Crystal record: PbSi4C3Ge2 (Imm2)

PbSi4C3Ge2 was built from SnSi4C3Ge2 (Imm2; itself made from SiC by substitution) by replacing Sn by Pb.

The geometry is from r2SCAN+rVV10 (VASP, 520 eV cutoff) under symmetry constraints.

Computing times, on virtual CPUs of a shared Intel Xeon server
Method | k-points | One run
r2SCAN+rVV10 (VASP) | 10×10×10 | 3.1 min on 12 CPUs
LAK (VASP) | 10×10×10 | 9.5 min on 2 CPUs
One run is the wall time to compute the 10-atom cell from scratch, at fixed geometry with those k-points, plus any analysis of its bands, orbitals and charges, which differs between methods.

The formation energy's elemental references include diamond-cubic C. The density of states is a broadened average over interpolated bands, and can be 20% or more from the value at the Fermi level itself.

data_PbSi4C3Ge2
_symmetry_space_group_name_H-M 'Imm2'
_symmetry_Int_Tables_number 44
_cell_length_a 3.152
_cell_length_b 3.235
_cell_length_c 31.606
_cell_angle_alpha 90
_cell_angle_beta 90
_cell_angle_gamma 90
loop_
_atom_site_label
_atom_site_fract_x
_atom_site_fract_y
_atom_site_fract_z
C1 0 0 0.971
C2 0 0 0.4044
C3 0 0 0.2345
Si1 0 0.5 0.3722
Si2 0.5 0 0.2618
Si3 0.5 0 0.0059
Si4 0.5 0 0.439
Ge1 0 0 0.8176
Ge2 0 0 0.5654
Pb1 0 0.5 0.1783

In r2SCAN+rVV10 it is unstable against its elements.

Property | r2SCAN+rVV10
Formation energy (eV/atom) | 0.249
Volume per atom (Å³) | 16.12
Density of states at E_F (states/eV per atom) | 0.13

It has no band gap in r2SCAN+rVV10.